Crystal record: Ag4Zn2Si2Se7S (P1)

This crystal was derived from Ag2ZnSiS4 (Pc) by replacing 87.5% of the S by Se in an ordered pattern.

PBEsol: plane-wave DFT, gave the structure
HSE06: hybrid DFT, at the PBEsol geometry
r2SCAN: meta-GGA DFT, relaxed for itself

Computing times, on virtual CPUs of a shared AMD EPYC server
Method | k-points | One run
PBEsol | 5×4×3 | 3.7 min on 1 CPU
r2SCAN | 5×4×3 | 2.1 min on 2 CPUs
HSE06 | 3×2×2 | 2.6 min on 2 CPUs
DD-r2SCANH | 3×2×2 | 2.1 min on 2 CPUs
One run is the wall time to compute the 16-atom cell from scratch, at fixed geometry with those k-points, plus any analysis of its bands, orbitals and charges, which differs between methods. One run of DD-r2SCANH leaves out the run for its permittivity.

The formation energy's elemental references include the S8 molecule.

The crystal is triclinic (P1). Its primitive cell in fractional coordinates:
a, b, c = 6.623, 6.848, 10.482 Å; α, β, γ = 90.32°, 129.13°, 89.75°
Si 0.499 0.1835 0.5013
Si 0.5105 0.8186 0.0061
Se 0.8538 0.198 0.5106
Se 0.6049 0.3269 0.7347
Se 0.602 0.6822 0.236
Se 0.3855 0.1342 0.9977
Se 0.3904 0.8644 0.4996
Se 0.1649 0.3356 0.2619
Se 0.1701 0.6602 0.7731
S 0.85 0.8019 0.0204
Zn 0.2614 0.3147 0.7598
Zn 0.2477 0.6855 0.2538
Ag 0.9829 0.1243 0.9873
Ag 0.0034 0.8505 0.5041
Ag 0.7662 0.331 0.2494
Ag 0.7767 0.6885 0.7685

At 0 K, PBEsol finds no imaginary vibration at the zone centre.

Property | Method and value
Band gap (eV) | PBEsol gives 0.97, HSE06 gives 2.17, r2SCAN gives 1.55
Formation energy (eV/atom) | PBEsol gives −0.372, r2SCAN gives −0.491
Volume per atom (Å³) | PBEsol gives 23.05, r2SCAN gives 23.75
Bulk modulus (GPa) | PBEsol gives 60, r2SCAN gives 57
Harmonic-mean electron mass (m_e) | r2SCAN gives 0.153
Shear modulus (GPa) | PBEsol gives 19, r2SCAN gives 18

In PBEsol the gap is nearly direct; the valence edge is mainly Se p and Ag d.